Relaxed structures: Li2MnTeO6

One point defect at a time was put into Li2MnTeO6: Li vacancy (6-fold site); Te-on-Li antisite (6-fold site); Li interstitial. The perfect cell has 30 atoms. Its lattice was held, and the atoms relaxed.

Li2MnTeO6 (C2), spin-polarized, relaxed in r2SCAN+rVV10:
{"group": "C2", "cell": {"a": 5.121, "b": 8.543, "c": 5.204, "beta": 112.33}, "sites": [["Li", "2a", 0, 0.3776, 0], ["Li", "2a", 0, 0.9991, 0], ["Mn", "2b", 0, 0.5404, 0.5], ["O", "4c", 0.1993, 0.3734, 0.7304], ["O", "4c", 0.2209, 0.182, 0.2734], ["O", "4c", 0.2262, 0.5497, 0.2813], ["Te", "2b", 0, 0.1989, 0.5]]}

A neutral Li vacancy (6-fold site) in Li2MnTeO6 (C2), 30-atom cell, spin-polarized, relaxed in r2SCAN:
{"group": "C2", "cell": {"a": 9.767, "b": 8.566, "c": 8.641, "beta": 117.54}, "sites": [["Li", "2b", 0, 0.3366, 0.5], ["Li", "4c", 0.1679, 0.9553, 0.6992], ["Li", "4c", 0.1957, 0.4452, 0.8637], ["Mn", "2a", 0, 0.2797, 0], ["Mn", "4c", 0.1554, 0.7861, 0.3297], ["O", "4c", 0.0003, 0.6385, 0.7775], ["O", "4c", 0.0009, 0.2735, 0.2219], ["O", "4c", 0.0223, 0.9539, 0.2806], ["O", "4c", 0.145, 0.452, 0.0644], ["O", "4c", 0.1594, 0.1361, 0.1082], ["O", "4c", 0.1615, 0.7742, 0.1168], ["O", "4c", 0.1713, 0.776, 0.5577], ["O", "4c", 0.1727, 0.1457, 0.5615], ["O", "4c", 0.1955, 0.4503, 0.6136], ["Te", "2a", 0, 0.6233, 0], ["Te", "4c", 0.1671, 0.1262, 0.335]]}

A neutral Li vacancy (6-fold site) in Li2MnTeO6 (C2), 30-atom cell, spin-polarized, relaxed in PBEsol:
{"group": "C2", "cell": {"a": 9.785, "b": 8.581, "c": 8.67, "beta": 117.75}, "sites": [["Li", "2b", 0, 0.3352, 0.5], ["Li", "4c", 0.1679, 0.9556, 0.6986], ["Li", "4c", 0.1959, 0.4438, 0.8642], ["Mn", "2a", 0, 0.2797, 0], ["Mn", "4c", 0.1555, 0.7859, 0.3298], ["O", "4c", 0.0004, 0.274, 0.781], ["O", "4c", 0.0008, 0.6398, 0.2243], ["O", "4c", 0.0223, 0.9522, 0.2807], ["O", "4c", 0.1451, 0.4508, 0.0637], ["O", "4c", 0.1593, 0.1381, 0.107], ["O", "4c", 0.1631, 0.7741, 0.1195], ["O", "4c", 0.1706, 0.7769, 0.5558], ["O", "4c", 0.1721, 0.1471, 0.5618], ["O", "4c", 0.1951, 0.4493, 0.6147], ["Te", "2a", 0, 0.6237, 0], ["Te", "4c", 0.1669, 0.126, 0.3349]]}

A neutral Li vacancy (6-fold site) in Li2MnTeO6 (C2), 30-atom cell, spin-polarized, relaxed in r2SCAN+rVV10:
{"group": "C2", "cell": {"a": 9.698, "b": 8.543, "c": 8.576, "beta": 117.23}, "sites": [["Li", "2b", 0, 0.3355, 0.5], ["Li", "4c", 0.1687, 0.9558, 0.7003], ["Li", "4c", 0.1936, 0.4452, 0.8615], ["Mn", "2a", 0, 0.2799, 0], ["Mn", "4c", 0.1551, 0.7862, 0.3297], ["O", "4c", 0.0007, 0.2743, 0.2232], ["O", "4c", 0.0008, 0.6378, 0.7762], ["O", "4c", 0.0213, 0.954, 0.2798], ["O", "4c", 0.1457, 0.4518, 0.0645], ["O", "4c", 0.1598, 0.1357, 0.1069], ["O", "4c", 0.1619, 0.7746, 0.1159], ["O", "4c", 0.1704, 0.7763, 0.5585], ["O", "4c", 0.1725, 0.1454, 0.5626], ["O", "4c", 0.1947, 0.4502, 0.6131], ["Te", "2a", 0, 0.6232, 0], ["Te", "4c", 0.1672, 0.1262, 0.3349]]}

A neutral Te-on-Li antisite (6-fold site) in Li2MnTeO6 (C2), 30-atom cell, spin-polarized, relaxed in r2SCAN:
30
Lattice="0.6001 -4.2829 4.8465 0.6001 4.2829 4.8465 -7.1127 0 4.9068" pbc="T T T"
O -0.098 0.438 3.536
O -0.031 -2.729 3.586
O -2.8 -1.217 3.672
Li -1.575 0.076 4.73
Te -4.542 -1.063 4.887
O -4.082 -2.543 6.117
O -6.284 -1.217 6.102
O -0.961 -1.097 6.144
O -1.34 1.554 6.127
O -1.273 -3.845 6.178
O -3.982 0.502 6.389
Mn -2.855 -3.86 7.174
Te -0.385 -2.532 7.28
Mn -0.385 0.288 7.28
Te -2.819 1.702 7.262
Te -5.665 -2.58 7.358
Mn -5.629 0.423 7.446
O -4.502 -3.781 8.231
O -2.01 0.362 8.322
O -1.968 -2.697 8.359
O -5.028 -1.102 8.433
O 0.19 -1.097 8.416
O -4.401 1.74 8.503
Li -1.419 -1.151 9.629
Li -3.942 -0.228 9.733
Li -6.465 -1.151 9.838
Li 0.804 0.076 9.829
O -2.856 -1.102 11.034
O -5.915 -2.697 11.107
O -5.874 0.362 11.145

A neutral Te-on-Li antisite (6-fold site) in Li2MnTeO6 (C2), 30-atom cell, spin-polarized, relaxed in PBEsol:
30
Lattice="0.5904 -4.2904 4.8569 0.5904 4.2904 4.8569 -7.1292 0 4.9335" pbc="T T T"
O -0.067 -2.762 3.589
O -0.082 0.442 3.551
O -2.807 -1.207 3.686
Li -1.585 0.068 4.72
Te -4.556 -1.065 4.908
O -4.085 -2.595 6.143
O -6.305 -1.207 6.13
O -1.311 -3.848 6.188
O -0.966 -1.072 6.161
O -1.325 1.529 6.15
O -4.024 0.475 6.381
Mn -2.872 -3.879 7.206
Te -0.401 -2.541 7.298
Mn -0.401 0.303 7.298
Te -2.85 1.704 7.275
Te -5.671 -2.586 7.398
Mn -5.65 0.411 7.467
O -4.498 -3.815 8.292
O -1.993 0.365 8.34
O -1.992 -2.711 8.386
O 0.164 -1.072 8.435
O -5.054 -1.085 8.486
O -4.437 1.695 8.53
Li -1.473 -1.136 9.627
Li -3.966 -0.131 9.765
Li -6.458 -1.136 9.902
Li 0.784 0.068 9.876
O -2.877 -1.085 11.043
O -5.939 -2.711 11.143
O -5.938 0.365 11.189

A neutral Te-on-Li antisite (6-fold site) in Li2MnTeO6 (C2), 30-atom cell, spin-polarized, relaxed in r2SCAN+rVV10:
30
Lattice="0.6094 -4.2714 4.8108 0.6094 4.2714 4.8108 -7.0719 0 4.852" pbc="T T T"
O -0.116 0.41 3.5
O 0.031 -2.678 3.649
O -2.781 -1.219 3.603
Li -1.572 0.019 4.66
Te -4.511 -1.065 4.838
O -0.968 -1.165 6.033
O -1.373 1.594 5.986
O -1.226 -3.862 6.136
O -4.052 -2.549 6.064
O -6.242 -1.219 6.073
O -3.961 0.5 6.304
Mn -2.817 -3.847 7.098
Te -0.366 -2.504 7.223
Mn -0.366 0.354 7.223
Te -2.812 1.712 7.155
Te -5.602 -2.559 7.332
Mn -5.597 0.424 7.389
O -4.453 -3.771 8.183
O -1.985 0.377 8.226
O -1.959 -2.671 8.27
O 0.236 -1.165 8.413
O -4.942 -1.079 8.37
O -4.362 1.722 8.424
Li -1.385 -1.163 9.55
Li -3.902 -0.163 9.649
Li -6.419 -1.163 9.748
Li 0.84 0.019 9.786
O -2.862 -1.079 10.928
O -5.845 -2.671 11.028
O -5.82 0.377 11.072

A neutral Li interstitial in Li2MnTeO6 (C2), 30-atom cell, spin-polarized, relaxed in r2SCAN:
31
Lattice="0.6001 -4.2829 4.8465 0.6001 4.2829 4.8465 -7.1127 0 4.9068" pbc="T T T"
O 0.097 -2.754 3.547
O -2.986 -1.105 3.637
O 0.094 0.456 3.562
Li 0.318 -1.121 4.688
Li 0.359 -4.118 5
Li 0.366 1.766 5.06
Li -2.685 -1.152 5.606
O -6.115 -1.159 6.203
O -0.899 -1.126 6.238
O -1.262 -3.895 6.287
O -3.843 -2.687 6.256
O -3.892 0.349 6.275
O -1.204 1.551 6.261
Te -0.322 -2.605 7.349
Mn -5.447 0.334 7.314
Mn -0.322 0.328 7.33
Te -2.874 1.675 7.303
Mn -2.861 -3.975 7.355
Te -5.431 -2.58 7.356
O -4.465 -3.859 8.369
O -1.929 -2.669 8.371
O -4.908 -1.093 8.444
O -1.842 0.412 8.37
O -4.514 1.513 8.401
O 0.299 -1.164 8.492
Li -4.303 3.201 9.468
Li -1.555 -1.087 9.58
Li -4.163 -0.131 9.945
O -5.878 -2.752 11.119
O -2.842 -1.075 11.054
O -5.786 0.447 11.106

A neutral Li interstitial in Li2MnTeO6 (C2), 30-atom cell, spin-polarized, relaxed in PBEsol:
31
Lattice="0.5904 -4.2904 4.8569 0.5904 4.2904 4.8569 -7.1292 0 4.9335" pbc="T T T"
O 0.087 -2.768 3.561
O 0.1 0.455 3.572
O -2.999 -1.09 3.655
Li 0.302 -1.125 4.691
Li 0.334 -4.126 5.02
Li 0.363 1.764 5.071
Li -2.704 -1.158 5.635
O -6.141 -1.155 6.232
O -0.907 -1.113 6.247
O -1.29 -3.905 6.299
O -3.857 -2.697 6.271
O -3.939 0.335 6.298
O -1.194 1.537 6.276
Mn -5.469 0.333 7.345
Mn -0.329 0.329 7.346
Te -2.893 1.678 7.325
Mn -2.878 -3.985 7.375
Te -5.445 -2.582 7.389
Te -0.338 -2.609 7.365
O -4.463 -3.864 8.401
O -1.955 -2.673 8.392
O -1.823 0.408 8.394
O -4.548 1.502 8.436
O 0.289 -1.155 8.51
O -4.933 -1.084 8.484
Li -4.339 3.206 9.499
Li -1.582 -1.094 9.596
Li -4.198 -0.111 9.987
O -2.86 -1.056 11.077
O -5.9 -2.766 11.154
O -5.825 0.439 11.151

A neutral Li interstitial in Li2MnTeO6 (C2), 30-atom cell, spin-polarized, relaxed in r2SCAN+rVV10:
31
Lattice="0.6094 -4.2714 4.8108 0.6094 4.2714 4.8108 -7.0719 0 4.852" pbc="T T T"
O 0.089 -2.741 3.529
O 0.09 0.445 3.539
O -2.966 -1.103 3.606
Li 0.373 -1.115 4.682
Li 0.39 -4.116 4.955
Li 0.393 1.766 5.012
Li -2.654 -1.15 5.549
O -6.086 -1.156 6.135
O -1.244 -3.892 6.226
O -3.812 -2.678 6.188
O -0.886 -1.125 6.184
O -3.86 0.345 6.205
O -1.184 1.551 6.201
Mn -5.414 0.332 7.241
Te -2.851 1.67 7.236
Mn -2.839 -3.965 7.293
Te -5.399 -2.575 7.288
Te -0.31 -2.602 7.292
Mn -0.309 0.325 7.274
O -4.441 -3.852 8.305
O -1.917 -2.66 8.313
O -1.835 0.406 8.31
O -4.489 1.512 8.333
O 0.316 -1.162 8.433
O -4.869 -1.091 8.372
Li -4.245 3.194 9.401
Li -1.499 -1.078 9.523
Li -4.086 -0.106 9.83
O -5.823 -2.738 11.01
O -2.816 -1.073 10.959
O -5.736 0.438 10.999
